Relaxed structures: Li2TaNbO6

One point defect at a time was put into Li2TaNbO6: O vacancy (site 1 of 2); Ta vacancy. The perfect cell has 40 atoms. Its lattice was held, and the atoms relaxed.

A neutral O vacancy (site 1 of 2) in Li2TaNbO6 (R3), 40-atom cell, relaxed in PBEsol (VASP):
39
Lattice="-4.5976 5.1379 -2.9664 -4.5976 -5.1379 -2.9664 -4.5976 0 5.9328" pbc="T T T"
O -7.835 -0.908 -4.649
Ta -6.901 -2.555 -4.435
O -5.539 -1.632 -3.169
O -5.537 3.507 -3.178
Nb -4.605 -5.121 -2.962
Li -8.499 0.002 -2.971
Nb -4.611 0.022 -2.966
O -7.859 1.945 -2.938
O -3.205 -0.908 -1.748
O -10.113 0.881 -1.661
Li -6.219 -2.611 -1.504
O -5.551 0.667 -1.452
Nb -9.206 2.504 -1.463
Li -6.221 2.579 -1.498
O -5.534 -4.503 -1.418
O -7.855 -0.985 -1.359
O -7.834 -3.493 -0.212
Ta -6.846 -0.111 -0.042
Li -10.815 -0.02 0.015
Li -3.833 -0.049 -0.014
Ta -6.905 5.116 0.003
O -10.127 -1.937 0.064
O -5.46 -1.502 0.135
O -3.238 1.916 0.063
O -5.55 3.562 0.169
O -5.629 0.976 1.264
Li -8.521 -2.553 1.474
O -7.87 -0.588 1.479
Nb -4.627 2.548 1.485
Ta -11.489 2.558 1.484
O -10.131 1.016 1.619
Li -8.535 2.621 1.575
O -7.837 4.5 1.555
O -3.22 -1.041 1.671
O -5.471 -1.952 3.036
Li -6.252 0.004 2.973
O -7.843 -3.563 3.116
O -7.85 1.585 3.141
O -5.549 1.009 4.627

A neutral Ta vacancy in Li2TaNbO6 (R3), 40-atom cell, spin-polarized, relaxed in PBEsol (VASP):
{"group": "R3", "cell": {"a": 10.276, "c": 13.793}, "sites": [["Li", "3a", 0, 0, 0.3264], ["Li", "3a", 0, 0, 0.785], ["Li", "9b", 0.1684, 0.8218, 0.6129], ["Li", "9b", 0.1694, 0.8232, 0.1187], ["Nb", "3a", 0, 0, 0.004], ["Nb", "9b", 0.0024, 0.5128, 0.0017], ["O", "9b", 0.0015, 0.1867, 0.2381], ["O", "9b", 0.0063, 0.6883, 0.2298], ["O", "9b", 0.013, 0.8261, 0.7298], ["O", "9b", 0.0139, 0.8453, 0.3961], ["O", "9b", 0.0201, 0.3522, 0.4061], ["O", "9b", 0.0227, 0.1589, 0.9028], ["O", "9b", 0.1203, 0.4376, 0.2277], ["O", "9b", 0.1753, 0.1479, 0.0674], ["Ta", "9b", 0.0026, 0.4981, 0.4989]]}
